Relaxed structures from a DFT study of Rh on Si's site in Si3N4 (P63/m)

They can include metastable forms and reference structures, such as a clean host or a free molecule. Learned potentials proposed many of the starting structures, and made any amorphous part.

A periodic cell (N48RhSi35, charge +3), relaxed in HSE06:
84
Lattice="3.8028 -6.5866 5.8122 -7.6055 0 5.8122 -3.8028 -6.5866 -5.8122" pbc="T T T"
N -2.772 -8.791 -2.174
N -6.214 -6.401 -2.16
N -2.425 -4.6 -2.165
Si -3.997 -3.918 -2.097
N -1.042 -11.086 -0.838
Si -3.595 -9.283 -0.736
N -5.157 -8.55 -0.711
N -9.016 -6.801 -0.732
N -1.45 -6.773 -0.733
Si -6.218 -5.449 -0.704
Si -1.594 -5.04 -0.709
N -4.83 -4.42 -0.69
N -1.374 -1.973 -0.735
Rh -0.289 -10.411 0.738
N -2.713 -8.863 0.731
N -7.602 -8.779 0.745
N 0.01 -8.634 0.714
Si -6.004 -8.105 0.731
Si -8.993 -7.74 0.728
Si -1.483 -7.647 0.729
N -6.206 -6.389 0.736
N -2.428 -4.602 0.738
N -3.802 -2.201 0.705
Si -2.2 -1.542 0.726
Si -4.018 -3.918 0.754
Si -2.515 -12.087 2.191
N -3.834 -10.992 2.18
Si -3.599 -9.281 2.191
N -5.163 -8.551 2.179
N -9.026 -6.796 2.186
N -1.45 -6.775 2.191
Si -6.215 -5.442 2.181
Si 1.374 -5.416 2.176
Si -9.185 -5.08 2.224
Si -1.6 -5.037 2.192
N -7.606 -4.396 2.175
N -4.831 -4.409 2.19
N -0.003 -4.388 2.183
Si -7.373 -2.676 2.18
Si 0.216 -2.673 2.175
N -1.369 -1.971 2.183
N -1.06 -11.092 2.301
N -6.229 -11.203 3.613
Si -7.795 -10.498 3.557
N -2.768 -8.801 3.629
N -0.005 -8.791 3.583
Si -5.993 -8.091 3.631
Si 1.609 -8.117 3.625
Si -9.008 -7.74 3.637
Si -1.398 -7.74 3.631
N -6.209 -6.381 3.634
N 1.39 -6.394 3.616
N -2.434 -4.603 3.638
Si -4.02 -3.914 3.632
N -6.58 -2.181 3.629
N -3.796 -2.199 3.636
Si -2.198 -1.548 3.64
Si -5.181 -1.165 3.625
N -7.602 -8.782 3.667
Si -5.386 -11.678 5.042
N -3.805 -10.99 5.089
Si -3.574 -9.27 5.088
N -5.158 -8.557 5.077
N -1.407 -6.801 5.079
Si 1.293 -5.492 5.078
Si -6.226 -5.415 5.071
Si -1.623 -5.079 5.082
N -7.609 -4.384 5.078
N -4.833 -4.399 5.075
N -0.025 -4.404 5.095
Si -7.388 -2.664 5.084
N -6.197 -11.197 6.535
N -2.779 -8.771 6.535
Si -5.89 -8.036 6.534
Si -1.381 -7.748 6.531
N -6.185 -6.357 6.531
N 1.396 -6.398 6.54
N -2.448 -4.625 6.53
Si -4.024 -3.914 6.515
N -6.582 -2.176 6.537
N -5.16 -8.558 7.987
N -1.395 -6.802 7.985
Si -1.621 -5.091 7.965
N -4.829 -4.405 7.965

A periodic cell (N48RhSi35, charge -1), relaxed in HSE06:
84
Lattice="3.8028 -6.5866 5.8122 -7.6055 0 5.8122 -3.8028 -6.5866 -5.8122" pbc="T T T"
N -2.764 -8.776 -2.181
N -2.394 -4.546 -2.177
Si -4.043 -4.017 -2.194
N -6.326 -6.459 -2.12
N -1.042 -11.225 -0.834
N -1.505 -6.738 -0.762
Si -3.543 -9.317 -0.733
N -5.12 -8.562 -0.701
N -9.042 -6.768 -0.718
Si -6.253 -5.462 -0.716
Si -1.587 -5.013 -0.741
N -4.817 -4.483 -0.702
N -1.387 -1.979 -0.742
N 0.124 -8.4 0.628
N -2.6 -8.898 0.726
N -7.594 -8.767 0.726
Si -5.994 -8.112 0.736
Si -8.985 -7.715 0.728
Si -1.363 -7.618 0.705
N -2.409 -4.582 0.733
Si -4.024 -3.945 0.726
N -3.818 -2.233 0.715
Si -2.228 -1.561 0.723
Rh -0.476 -10.178 0.769
N -6.209 -6.395 0.75
Si -9.235 -5.011 2.148
Si -2.475 -12.126 2.205
Si -5.407 -11.657 2.185
N -3.812 -11.012 2.164
Si -3.55 -9.319 2.182
N -5.122 -8.549 2.171
N -9.028 -6.763 2.175
N -1.487 -6.762 2.192
Si -6.238 -5.437 2.191
Si 1.41 -5.407 2.196
Si -1.587 -5.035 2.189
N -7.601 -4.389 2.197
N -4.815 -4.438 2.186
N 0.011 -4.384 2.184
Si -7.373 -2.681 2.185
Si 0.221 -2.669 2.178
N -1.374 -1.98 2.188
N -1.024 -11.343 2.32
N -6.209 -11.164 3.626
N -0.032 -8.852 3.572
N -7.6 -8.778 3.645
N -2.751 -8.812 3.622
Si 1.563 -8.155 3.597
Si -5.994 -8.11 3.636
Si -1.376 -7.763 3.616
Si -8.982 -7.721 3.619
N -6.198 -6.38 3.646
N 1.299 -6.442 3.587
N -2.421 -4.592 3.641
Si -4.013 -3.906 3.625
N -6.565 -2.176 3.639
N -3.801 -2.205 3.629
Si -5.171 -1.137 3.647
Si -7.819 -10.522 3.671
Si -2.205 -1.554 3.658
Si -5.438 -11.605 5.121
N -3.804 -10.986 5.085
Si -3.56 -9.286 5.081
N -5.095 -8.501 5.06
N -1.432 -6.813 5.074
Si 1.343 -5.519 5.074
Si -6.194 -5.392 5.08
Si -1.604 -5.081 5.089
N -7.589 -4.376 5.096
N -4.808 -4.369 5.073
N -0.013 -4.425 5.09
Si -7.391 -2.657 5.083
N -6.208 -11.064 6.54
N -2.763 -8.785 6.539
Si -5.868 -7.984 6.513
Si -1.373 -7.753 6.537
N 1.295 -6.455 6.536
N -6.033 -6.271 6.537
N -2.439 -4.626 6.538
Si -4.014 -3.899 6.545
N -6.584 -2.163 6.539
N -5.125 -8.513 7.983
N -1.429 -6.8 7.989
N -4.808 -4.379 8.003

A periodic cell (N48RhSi35, charge -3, net moment 2 μB), relaxed in HSE06:
84
Lattice="3.8028 -6.5866 5.8122 -7.6055 0 5.8122 -3.8028 -6.5866 -5.8122" pbc="T T T"
N -2.798 -8.721 -2.174
N -6.255 -6.453 -2.157
N -2.364 -4.598 -2.153
N -1.196 -10.956 -0.955
N -8.972 -6.813 -0.755
Si -6.136 -5.416 -0.76
Si -3.561 -9.288 -0.714
N -5.165 -8.577 -0.721
N -1.435 -6.776 -0.714
Si -1.567 -5.061 -0.711
N -4.703 -4.47 -0.691
N -1.358 -1.946 -0.725
N -7.586 -8.762 0.703
N -2.797 -8.743 0.733
Si -5.983 -8.102 0.738
Si -8.963 -7.705 0.732
Si -1.361 -7.739 0.745
N -6.168 -6.375 0.722
Si -3.963 -3.931 0.726
N -3.787 -2.204 0.742
Si -2.205 -1.503 0.728
N 0.029 -8.607 0.767
N -2.36 -4.578 0.755
Rh -0.286 -10.705 1.043
N -3.946 -11.01 2.136
Si -2.555 -12.03 2.226
Si -3.545 -9.326 2.193
N -5.158 -8.568 2.184
N -8.978 -6.794 2.205
N -1.46 -6.766 2.203
Si -6.188 -5.438 2.181
Si 1.432 -5.412 2.189
Si -1.556 -5.057 2.201
Si -9.166 -5.045 2.173
N -7.536 -4.392 2.246
N -4.774 -4.436 2.175
N 0.034 -4.376 2.2
Si -7.384 -2.685 2.192
Si 0.232 -2.658 2.188
N -1.364 -1.977 2.178
N -1.535 -10.794 2.61
Si -0.182 -10.494 3.535
N -6.254 -11.23 3.635
Si -7.834 -10.487 3.646
N -7.585 -8.766 3.622
Si -5.99 -8.119 3.644
Si 1.576 -8.11 3.619
Si -1.383 -7.742 3.635
N -6.157 -6.382 3.641
N 1.349 -6.407 3.604
N -2.414 -4.604 3.643
Si -3.999 -3.921 3.616
N -6.569 -2.176 3.643
N -3.792 -2.222 3.603
Si -2.205 -1.552 3.643
Si -5.162 -1.171 3.628
N -0.002 -8.764 3.691
N -2.836 -8.673 3.653
Si -8.968 -7.737 3.655
N -3.717 -10.976 5
Si -5.325 -11.658 5.063
Si -3.587 -9.26 5.084
N -5.16 -8.552 5.101
N -1.423 -6.797 5.098
Si -6.195 -5.424 5.09
Si 1.373 -5.414 5.059
Si -1.609 -5.077 5.099
N -7.575 -4.382 5.118
N -4.824 -4.37 5.051
N -0.045 -4.403 5.102
Si -7.383 -2.663 5.093
N -5.958 -11.228 6.507
N -2.769 -8.786 6.546
Si -1.373 -7.764 6.532
N 1.378 -6.378 6.548
N -6.083 -6.332 6.538
N -2.494 -4.658 6.517
Si -4.029 -3.883 6.51
N -6.573 -2.147 6.543
Si -6.023 -8.091 6.553
N -4.806 -4.361 7.947
N -5.139 -8.537 8.005
N -1.433 -6.819 7.982
Si -1.691 -5.094 7.983

A periodic cell (N48RhSi35, charge -2, net moment 1 μB), relaxed in HSE06:
84
Lattice="3.8028 -6.5866 5.8122 -7.6055 0 5.8122 -3.8028 -6.5866 -5.8122" pbc="T T T"
N -2.777 -8.76 -2.183
N -2.366 -4.526 -2.166
Si -4.027 -4.033 -2.175
N -6.378 -6.478 -2.103
N -1.12 -11.089 -0.916
N -1.545 -6.73 -0.766
Si -3.535 -9.322 -0.727
N -5.124 -8.566 -0.703
N -9.048 -6.773 -0.722
Si -6.252 -5.461 -0.714
Si -1.583 -5.015 -0.733
N -4.809 -4.483 -0.676
N -1.384 -1.976 -0.747
N 0.113 -8.39 0.465
N -2.643 -8.867 0.74
N -7.594 -8.764 0.701
Si -5.993 -8.111 0.737
Si -8.985 -7.711 0.728
Si -1.347 -7.645 0.685
N -2.397 -4.574 0.743
Si -4.013 -3.941 0.737
N -3.811 -2.227 0.714
Si -2.222 -1.543 0.716
N -6.206 -6.394 0.756
Rh -0.475 -10.209 0.928
Si -2.473 -12.132 2.217
Si -5.408 -11.652 2.192
N -3.81 -11.01 2.169
Si -3.558 -9.31 2.18
N -5.131 -8.549 2.177
N -9.019 -6.767 2.179
N -1.475 -6.771 2.182
Si -6.231 -5.437 2.197
Si 1.428 -5.406 2.2
Si -9.219 -5.018 2.157
Si -1.574 -5.047 2.191
N -7.584 -4.387 2.21
N -4.806 -4.444 2.189
N 0.019 -4.384 2.19
Si -7.38 -2.679 2.181
Si 0.219 -2.667 2.182
N -1.377 -1.975 2.186
N -1.003 -11.446 2.429
N -6.218 -11.165 3.63
N -0.032 -8.858 3.567
N -7.6 -8.76 3.588
N -2.748 -8.815 3.62
Si 1.562 -8.154 3.585
Si -6.001 -8.109 3.645
Si -1.373 -7.768 3.605
Si -8.985 -7.718 3.623
N 1.306 -6.445 3.588
N -2.419 -4.604 3.64
Si -4.007 -3.917 3.623
N -6.569 -2.171 3.636
N -3.805 -2.219 3.619
Si -5.166 -1.138 3.645
Si -7.832 -10.491 3.653
N -6.19 -6.376 3.652
Si -2.211 -1.559 3.662
Si -5.446 -11.605 5.133
N -3.802 -10.986 5.086
Si -3.559 -9.288 5.079
N -5.084 -8.503 5.056
N -1.436 -6.82 5.069
Si 1.372 -5.476 5.061
Si -6.19 -5.399 5.091
Si -1.601 -5.088 5.091
N -7.582 -4.377 5.107
N -4.804 -4.374 5.066
N -0.025 -4.426 5.093
Si -7.391 -2.657 5.083
N -2.758 -8.789 6.54
Si -5.917 -8.004 6.494
Si -1.373 -7.754 6.534
N 1.312 -6.438 6.525
N -6.03 -6.277 6.544
N -2.436 -4.628 6.536
Si -4.008 -3.896 6.531
N -6.587 -2.159 6.54
N -6.19 -11.108 6.564
N -5.136 -8.523 7.969
N -1.428 -6.799 7.986
N -4.801 -4.367 7.971

A periodic cell (N48RhSi35, charge +2, net moment 1 μB), relaxed in DD-RSH-CAM:
84
Lattice="3.8028 -6.5866 5.8122 -7.6055 0 5.8122 -3.8028 -6.5866 -5.8122" pbc="T T T"
N -2.762 -8.788 -2.17
N -6.189 -6.391 -2.163
N -2.406 -4.604 -2.164
Si -3.964 -3.896 -2.085
N -1.025 -11.076 -0.836
Si -3.592 -9.278 -0.735
N -5.151 -8.546 -0.713
N -9.007 -6.795 -0.732
N -1.437 -6.777 -0.729
Si -6.21 -5.434 -0.71
Si -1.572 -5.043 -0.706
N -4.81 -4.407 -0.692
N -1.367 -1.969 -0.732
Rh -0.29 -10.407 0.728
N -7.591 -8.774 0.736
N -2.714 -8.847 0.732
N 0.019 -8.641 0.725
Si -6.004 -8.097 0.73
Si -8.976 -7.738 0.726
Si -1.466 -7.65 0.732
N -6.186 -6.377 0.734
N -2.41 -4.603 0.74
N -3.787 -2.199 0.718
Si -2.195 -1.54 0.729
Si -3.999 -3.91 0.757
Si -2.51 -12.084 2.196
Si -5.402 -11.672 2.158
N -3.812 -10.985 2.177
Si -3.596 -9.275 2.194
N -5.158 -8.543 2.181
N -9.014 -6.795 2.189
N -1.437 -6.776 2.194
Si -6.208 -5.429 2.182
Si 1.392 -5.407 2.176
Si -9.167 -5.078 2.216
Si -1.582 -5.038 2.195
N -7.595 -4.392 2.182
N -4.814 -4.404 2.19
N 0.012 -4.385 2.187
Si -7.365 -2.68 2.184
Si 0.226 -2.67 2.177
N -1.358 -1.969 2.184
N -1.023 -11.08 2.292
Si -7.766 -10.479 3.549
N -6.213 -11.206 3.617
N -2.759 -8.794 3.629
N 0.009 -8.781 3.594
Si -5.991 -8.081 3.633
Si 1.615 -8.107 3.627
Si -8.988 -7.743 3.635
Si -1.383 -7.742 3.637
N -6.192 -6.369 3.637
N 1.408 -6.385 3.616
N -2.419 -4.604 3.639
Si -4.003 -3.904 3.632
N -6.572 -2.178 3.633
N -3.784 -2.193 3.635
Si -2.193 -1.535 3.64
Si -5.169 -1.165 3.631
N -7.589 -8.775 3.665
Si -5.366 -11.67 5.051
N -3.791 -10.982 5.082
Si -3.567 -9.271 5.088
N -5.146 -8.541 5.079
N -1.392 -6.8 5.085
Si 1.298 -5.489 5.076
Si -6.209 -5.405 5.074
Si -1.607 -5.077 5.084
N -7.594 -4.381 5.09
N -4.812 -4.395 5.075
N -0.01 -4.4 5.093
Si -7.378 -2.665 5.087
N -6.18 -11.19 6.539
N -2.77 -8.77 6.538
Si -5.884 -8.034 6.536
Si -1.367 -7.753 6.539
N -6.168 -6.352 6.534
N 1.411 -6.39 6.54
N -2.429 -4.623 6.532
Si -4.003 -3.899 6.512
N -6.574 -2.17 6.54
N -5.148 -8.545 7.99
N -1.383 -6.799 7.988
N -4.809 -4.396 7.964

A periodic cell (N48RhSi35, charge +1), relaxed in DD-RSH-CAM:
84
Lattice="3.8028 -6.5866 5.8122 -7.6055 0 5.8122 -3.8028 -6.5866 -5.8122" pbc="T T T"
N -2.769 -8.777 -2.178
N -6.223 -6.395 -2.154
N -2.396 -4.582 -2.158
Si -3.985 -3.928 -2.112
N -1.023 -11.106 -0.864
Si -3.58 -9.29 -0.74
N -5.142 -8.543 -0.711
N -9.023 -6.787 -0.724
N -1.447 -6.769 -0.735
Si -6.227 -5.436 -0.71
Si -1.572 -5.034 -0.713
N -4.814 -4.426 -0.69
N -1.372 -1.964 -0.729
Rh -0.349 -10.353 0.729
N -2.672 -8.881 0.729
N -7.592 -8.772 0.73
N 0.022 -8.605 0.723
Si -6.001 -8.099 0.73
Si -8.982 -7.736 0.727
Si -1.448 -7.643 0.728
N -6.198 -6.379 0.74
N -2.413 -4.598 0.739
Si -4.006 -3.912 0.749
N -3.797 -2.199 0.724
Si -2.206 -1.527 0.73
Si -2.47 -12.063 2.199
Si -5.395 -11.667 2.163
N -3.809 -10.991 2.172
Si -3.582 -9.291 2.195
N -5.144 -8.541 2.174
N -9.023 -6.785 2.183
N -1.454 -6.774 2.195
Si -6.221 -5.427 2.184
Si 1.387 -5.412 2.178
Si -9.195 -5.058 2.2
Si -1.586 -5.038 2.194
N -7.604 -4.388 2.183
N -4.817 -4.409 2.191
N 0.008 -4.382 2.184
Si -7.376 -2.678 2.186
Si 0.217 -2.666 2.176
N -1.367 -1.962 2.186
N -1.016 -11.122 2.318
N -6.205 -11.188 3.61
Si -7.78 -10.501 3.569
N -7.593 -8.778 3.649
N -2.77 -8.788 3.634
N -0.002 -8.795 3.606
Si -5.996 -8.092 3.627
Si 1.594 -8.114 3.63
Si -1.384 -7.75 3.639
Si -8.987 -7.74 3.627
N -6.197 -6.374 3.636
N 1.374 -6.394 3.61
N -2.422 -4.599 3.64
Si -4.008 -3.901 3.633
N -6.575 -2.176 3.636
N -3.791 -2.192 3.64
Si -2.199 -1.527 3.645
Si -5.175 -1.153 3.636
Si -5.395 -11.652 5.067
N -3.803 -10.979 5.091
Si -3.575 -9.271 5.09
N -5.151 -8.537 5.078
N -1.409 -6.802 5.085
Si 1.329 -5.472 5.071
Si -6.209 -5.408 5.074
Si -1.603 -5.077 5.085
N -7.589 -4.379 5.095
N -4.81 -4.398 5.078
N -0.013 -4.404 5.087
Si -7.386 -2.661 5.088
N -6.213 -11.167 6.539
N -2.777 -8.77 6.541
Si -5.9 -8.039 6.536
Si -1.375 -7.75 6.54
N 1.396 -6.387 6.539
N -6.169 -6.349 6.531
N -2.427 -4.621 6.532
Si -4.002 -3.9 6.52
N -6.58 -2.169 6.541
N -5.155 -8.541 7.994
N -1.402 -6.799 7.989
N -4.812 -4.406 7.962

A periodic cell (N48RhSi35, net moment 1 μB), relaxed in DD-RSH-CAM:
84
Lattice="3.8028 -6.5866 5.8122 -7.6055 0 5.8122 -3.8028 -6.5866 -5.8122" pbc="T T T"
N -2.768 -8.772 -2.179
N -2.396 -4.572 -2.169
Si -4.014 -3.97 -2.15
N -6.268 -6.424 -2.137
N -1.043 -11.167 -0.858
Si -3.562 -9.301 -0.735
N -5.131 -8.551 -0.705
N -9.027 -6.779 -0.72
N -1.46 -6.755 -0.744
Si -6.237 -5.445 -0.712
Si -1.576 -5.026 -0.728
N -4.812 -4.452 -0.694
N -1.38 -1.967 -0.734
Rh -0.394 -10.276 0.738
N -2.631 -8.887 0.728
N -7.591 -8.769 0.731
N 0.084 -8.503 0.705
Si -5.997 -8.102 0.734
Si -8.982 -7.726 0.729
Si -1.394 -7.632 0.722
N -6.2 -6.384 0.745
N -2.408 -4.593 0.735
Si -4.01 -3.926 0.738
N -3.806 -2.214 0.722
Si -2.218 -1.537 0.727
Si -2.474 -12.089 2.205
Si -5.401 -11.664 2.175
N -3.814 -10.999 2.169
Si -3.565 -9.303 2.19
N -5.133 -8.544 2.174
N -9.02 -6.776 2.181
N -1.465 -6.767 2.197
Si -6.225 -5.428 2.188
Si 1.396 -5.406 2.184
Si -9.208 -5.035 2.172
Si -1.585 -5.036 2.192
N -7.597 -4.386 2.192
N -4.811 -4.42 2.189
N 0.009 -4.379 2.185
Si -7.374 -2.677 2.187
Si 0.217 -2.664 2.178
N -1.372 -1.967 2.188
N -1.037 -11.21 2.32
N -6.207 -11.182 3.62
Si -7.8 -10.518 3.615
N -2.763 -8.795 3.63
N -0.016 -8.823 3.596
Si -5.993 -8.099 3.633
Si 1.577 -8.131 3.615
Si -1.379 -7.756 3.631
Si -8.982 -7.732 3.625
N -6.195 -6.374 3.64
N 1.332 -6.416 3.595
N -2.419 -4.596 3.641
Si -4.006 -3.901 3.63
N -6.57 -2.174 3.639
N -3.795 -2.196 3.637
Si -5.172 -1.146 3.643
N -7.595 -8.782 3.654
Si -2.202 -1.537 3.653
Si -5.409 -11.63 5.095
N -3.799 -10.979 5.086
Si -3.57 -9.275 5.087
N -5.126 -8.515 5.073
N -1.418 -6.807 5.082
Si 1.333 -5.493 5.067
Si -6.2 -5.394 5.075
Si -1.603 -5.079 5.088
N -7.589 -4.373 5.093
N -4.806 -4.381 5.074
N -0.014 -4.412 5.089
Si -7.39 -2.656 5.086
N -6.193 -11.113 6.539
N -2.771 -8.775 6.541
Si -5.885 -8.004 6.53
Si -1.374 -7.752 6.54
N 1.349 -6.415 6.538
N -6.106 -6.304 6.53
N -2.432 -4.625 6.536
Si -4.005 -3.899 6.531
N -6.583 -2.164 6.541
N -5.138 -8.521 7.992
N -1.412 -6.801 7.991
N -4.809 -4.393 7.979

A periodic cell (N48RhSi35, charge -1, net moment 2 μB), relaxed in DD-RSH-CAM:
84
Lattice="3.8028 -6.5866 5.8122 -7.6055 0 5.8122 -3.8028 -6.5866 -5.8122" pbc="T T T"
N -2.78 -8.76 -2.182
N -2.39 -4.566 -2.163
N -6.307 -6.443 -2.123
Si -4.022 -3.98 -2.132
N -1.116 -11.112 -0.963
Si -3.555 -9.31 -0.733
N -5.134 -8.558 -0.707
N -9.028 -6.785 -0.726
N -1.476 -6.754 -0.745
Si -6.236 -5.449 -0.71
Si -1.578 -5.031 -0.727
N -4.808 -4.459 -0.664
N -1.383 -1.965 -0.74
N -2.647 -8.881 0.73
N -7.592 -8.77 0.712
N 0.084 -8.495 0.67
Si -5.996 -8.107 0.733
Si -8.983 -7.725 0.727
Si -1.367 -7.658 0.715
N -6.202 -6.389 0.75
N -2.401 -4.587 0.74
Si -4.004 -3.926 0.748
N -3.804 -2.211 0.727
Si -2.218 -1.523 0.722
Rh -0.37 -10.342 0.785
Si -2.472 -12.089 2.219
Si -5.408 -11.663 2.176
N -3.823 -11.003 2.169
Si -3.565 -9.307 2.184
N -5.138 -8.548 2.174
N -9.014 -6.781 2.182
N -1.476 -6.772 2.191
Si -6.221 -5.433 2.191
Si 1.405 -5.409 2.178
Si -9.201 -5.04 2.177
Si -1.579 -5.047 2.192
N -7.586 -4.389 2.202
N -4.807 -4.427 2.191
N 0.011 -4.38 2.184
Si -7.381 -2.678 2.184
Si 0.214 -2.664 2.178
N -1.375 -1.965 2.185
N -1.067 -11.232 2.418
N -6.218 -11.184 3.617
Si -7.825 -10.511 3.599
N -7.598 -8.776 3.623
N -2.77 -8.794 3.628
N -0.024 -8.831 3.611
Si -6 -8.107 3.635
Si 1.564 -8.139 3.601
Si -1.381 -7.762 3.622
Si -8.983 -7.733 3.628
N -6.19 -6.378 3.642
N 1.305 -6.435 3.577
N -2.42 -4.601 3.638
Si -4.005 -3.909 3.625
N -6.573 -2.174 3.637
N -3.799 -2.208 3.629
Si -5.171 -1.149 3.639
Si -2.208 -1.543 3.654
Si 1.346 -5.477 5.038
Si -5.414 -11.632 5.095
N -3.796 -10.982 5.08
Si -3.576 -9.277 5.084
N -5.127 -8.52 5.071
N -1.429 -6.813 5.078
Si -6.199 -5.399 5.077
Si -1.604 -5.085 5.086
N -7.588 -4.375 5.095
N -4.807 -4.382 5.061
N -0.027 -4.418 5.084
Si -7.396 -2.656 5.083
N -6.168 -11.153 6.548
N -2.771 -8.781 6.54
Si -5.926 -8.018 6.524
Si -1.378 -7.755 6.536
N 1.357 -6.403 6.53
N -6.095 -6.302 6.525
N -2.436 -4.629 6.53
Si -4.006 -3.9 6.515
N -6.589 -2.16 6.538
N -4.809 -4.386 7.942
N -5.143 -8.531 7.984
N -1.42 -6.804 7.986

A periodic cell (N48RhSi35, charge -2, net moment 3 μB), relaxed in DD-RSH-CAM:
84
Lattice="3.8028 -6.5866 5.8122 -7.6055 0 5.8122 -3.8028 -6.5866 -5.8122" pbc="T T T"
N -2.798 -8.746 -2.166
N -2.378 -4.569 -2.172
N -6.298 -6.441 -2.125
Si -4.016 -3.965 -2.13
N -1.148 -11.113 -1.001
Si -3.582 -9.283 -0.713
N -5.17 -8.563 -0.711
N -8.984 -6.819 -0.738
N -1.48 -6.748 -0.736
Si -6.197 -5.442 -0.715
Si -1.576 -5.032 -0.728
N -1.38 -1.953 -0.732
N -4.77 -4.465 -0.646
Rh -0.298 -10.422 0.734
N -7.593 -8.774 0.719
N -2.77 -8.762 0.735
Si -6.005 -8.103 0.742
Si -8.975 -7.723 0.737
Si -1.396 -7.658 0.74
N -2.38 -4.572 0.748
N -3.799 -2.205 0.739
Si -2.216 -1.505 0.728
N 0.043 -8.441 0.754
N -6.186 -6.384 0.754
Si -3.982 -3.922 0.758
Si -2.466 -12.05 2.23
Si -5.409 -11.661 2.184
N -3.837 -10.987 2.163
Si -3.587 -9.281 2.186
N -5.174 -8.555 2.194
N -8.974 -6.813 2.213
N -1.504 -6.752 2.217
Si -6.196 -5.435 2.202
Si 1.416 -5.403 2.185
Si -9.15 -5.074 2.179
Si -1.57 -5.04 2.203
N -7.546 -4.388 2.239
N -4.781 -4.436 2.197
N 0.021 -4.371 2.195
Si -7.387 -2.678 2.191
Si 0.215 -2.655 2.19
N -1.375 -1.96 2.187
N -1.132 -11.137 2.466
N -6.206 -11.205 3.633
Si -7.814 -10.525 3.61
N -2.796 -8.754 3.634
Si 1.556 -8.134 3.608
Si -1.386 -7.751 3.63
N 1.286 -6.433 3.577
Si -3.993 -3.91 3.63
N -6.577 -2.166 3.642
N -3.798 -2.215 3.614
Si -5.165 -1.161 3.633
N -7.6 -8.79 3.656
N -0.026 -8.818 3.653
Si -6.012 -8.116 3.661
Si -8.982 -7.748 3.659
N -6.176 -6.381 3.656
N -2.409 -4.587 3.65
Si -2.218 -1.536 3.652
N -3.745 -10.976 5.046
Si 1.336 -5.465 5.04
Si -5.346 -11.668 5.097
Si -3.584 -9.268 5.088
N -5.149 -8.535 5.099
N -1.427 -6.803 5.091
Si -6.191 -5.396 5.088
Si -1.601 -5.076 5.099
N -7.583 -4.37 5.106
N -4.803 -4.373 5.062
N -0.035 -4.402 5.097
Si -7.396 -2.65 5.09
N -6.022 -11.277 6.543
N -2.773 -8.776 6.547
Si -5.979 -8.018 6.546
Si -1.377 -7.754 6.54
N 1.36 -6.387 6.541
N -6.061 -6.286 6.532
N -2.441 -4.633 6.537
Si -4.003 -3.9 6.519
N -6.59 -2.148 6.546
N -4.798 -4.381 7.944
N -5.149 -8.535 7.995
N -1.416 -6.804 7.987

A periodic cell (N48RhSi35, charge -3), relaxed in DD-RSH-CAM:
84
Lattice="3.8028 -6.5866 5.8122 -7.6055 0 5.8122 -3.8028 -6.5866 -5.8122" pbc="T T T"
N -2.793 -8.719 -2.177
N -6.195 -6.412 -2.184
N -2.368 -4.615 -2.159
N -1.179 -10.952 -0.911
Si -6.131 -5.405 -0.761
N -4.714 -4.438 -0.761
Si -3.564 -9.27 -0.708
N -5.168 -8.571 -0.73
N -8.964 -6.811 -0.746
N -1.378 -6.802 -0.707
Si -1.567 -5.081 -0.722
N -1.358 -1.946 -0.716
N -7.574 -8.767 0.71
N -2.804 -8.723 0.723
Si -8.949 -7.719 0.732
N -6.147 -6.375 0.714
N -2.374 -4.6 0.738
Si -3.961 -3.922 0.679
N -3.781 -2.191 0.737
Si -2.198 -1.487 0.733
Si -5.949 -8.117 0.759
Si -1.361 -7.77 0.756
N 0.013 -8.72 0.859
Rh -0.217 -10.69 1.147
N -4.017 -11.055 2.115
N -4.765 -4.417 2.147
Si -2.612 -11.997 2.218
Si -3.367 -9.445 2.229
N -5.118 -8.599 2.188
N -8.972 -6.798 2.198
N -1.427 -6.771 2.201
Si -6.165 -5.438 2.172
Si 1.409 -5.425 2.18
Si -1.565 -5.065 2.19
Si -9.141 -5.047 2.179
N -7.519 -4.395 2.236
N 0.022 -4.377 2.193
Si -7.381 -2.686 2.201
Si 0.231 -2.662 2.192
N -1.365 -1.973 2.179
N -1.754 -10.573 2.51
Si -0.218 -10.453 3.426
N -6.278 -11.252 3.643
N -7.578 -8.777 3.623
Si -5.966 -8.138 3.616
Si 1.573 -8.105 3.634
N -6.142 -6.39 3.627
N 1.363 -6.398 3.61
N -2.419 -4.617 3.637
Si -3.996 -3.916 3.606
N -3.789 -2.208 3.611
Si -2.199 -1.531 3.641
Si -5.172 -1.175 3.637
Si -7.85 -10.497 3.658
N -0.009 -8.745 3.697
N -2.857 -8.598 3.701
Si -8.954 -7.748 3.65
Si -1.385 -7.716 3.659
N -6.574 -2.183 3.656
N -3.712 -10.964 4.989
N -4.833 -4.376 5.045
Si -5.32 -11.651 5.054
Si -3.597 -9.238 5.093
N -5.188 -8.572 5.111
N -1.394 -6.778 5.122
Si -6.202 -5.441 5.079
Si 1.377 -5.394 5.054
Si -1.606 -5.065 5.103
N -7.579 -4.393 5.114
N -0.043 -4.388 5.097
Si -7.387 -2.675 5.102
N -5.946 -11.205 6.505
Si -1.377 -7.765 6.54
N -6.146 -6.37 6.533
N -2.522 -4.675 6.51
Si -4.041 -3.885 6.51
N -6.569 -2.155 6.546
N -2.779 -8.777 6.556
Si -6.035 -8.136 6.567
N 1.442 -6.346 6.562
N -4.821 -4.379 7.946
N -5.145 -8.549 8.02
N -1.454 -6.835 7.993
Si -1.743 -5.116 7.982
